Tetragonal RbKZnO2 from first principles

RbKZnO2 was built from RbKCdO2 (I4mm) by replacing Cd by Zn.

Structure relaxed by r2SCAN in our DFT code. Also run on that structure: the hybrid HSE06 (our DFT code) and PBEsol+U (VASP; U = 5 eV on Zn d). Relaxed separately: PBEsol (our DFT code).

Computing times, on virtual CPUs of a shared AMD EPYC server
Method | k-points | One run
r2SCAN (our DFT code) | 9×9×9 | 52 s on 1 CPU
r2SCAN (GPAW) | 9×9×9 | not given
PBEsol (our DFT code) | 9×9×9 | 34 s on 1 CPU
PBEsol+U (VASP) | 9×9×9 | not given
r2SCAN+D3(BJ) (GPAW) | 9×9×9 | not given
B3PW91 (VASP) | 5×5×5 | not given
HSE06 (our DFT code) | 5×5×5 | 48 s on 1 CPU
One run is the wall time to compute the 5-atom cell from scratch, at fixed geometry with those k-points, plus any analysis of its bands, orbitals and charges, which differs between methods.

The crystal is tetragonal (I4mm). Its primitive cell in fractional coordinates:
a, b, c = 4.019, 4.019, 7.265 Å; α, β, γ = 106.06°, 73.94°, 90°
O 0.5399 0.4601 0.9202
O 0.8003 0.1997 0.3994
K 0.3356 0.6644 0.3289
Rb 0.0052 0.9948 0.9896
Zn 0.6701 0.3299 0.6599

Rb has 5 O at 2.74 to 2.88 Å; K has 5 O at 2.73 to 2.88 Å.

Property | Method and value
Band gap (eV) | r2SCAN gives 2.45, HSE06 gives 3.43, PBEsol gives 2.04, PBEsol+U gives 1.88
Formation energy (eV/atom) | r2SCAN gives −1.415, PBEsol gives −1.302
Volume per atom (Å³) | r2SCAN gives 21.60, PBEsol gives 21.27
Bulk modulus (GPa) | PBEsol gives 30
Harmonic-mean electron mass (m_e) | r2SCAN gives 0.600, PBEsol gives 0.567
Harmonic-mean hole mass (m_e) | r2SCAN gives 2.30, PBEsol gives 2.14
Shear modulus (GPa) | PBEsol gives 13
Debye temperature from elasticity (K) | PBEsol gives 234

In r2SCAN the gap is direct; the valence edge is mainly O p. AK13 in the program VASP disagrees on the harmonic-mean electron mass, giving 1.188 m_e. The machine-learned potential MACE-MPA-0 disagrees on the volume per atom, giving 23.17 Å³.

At 0 K, PBEsol finds no imaginary vibration at the zone centre.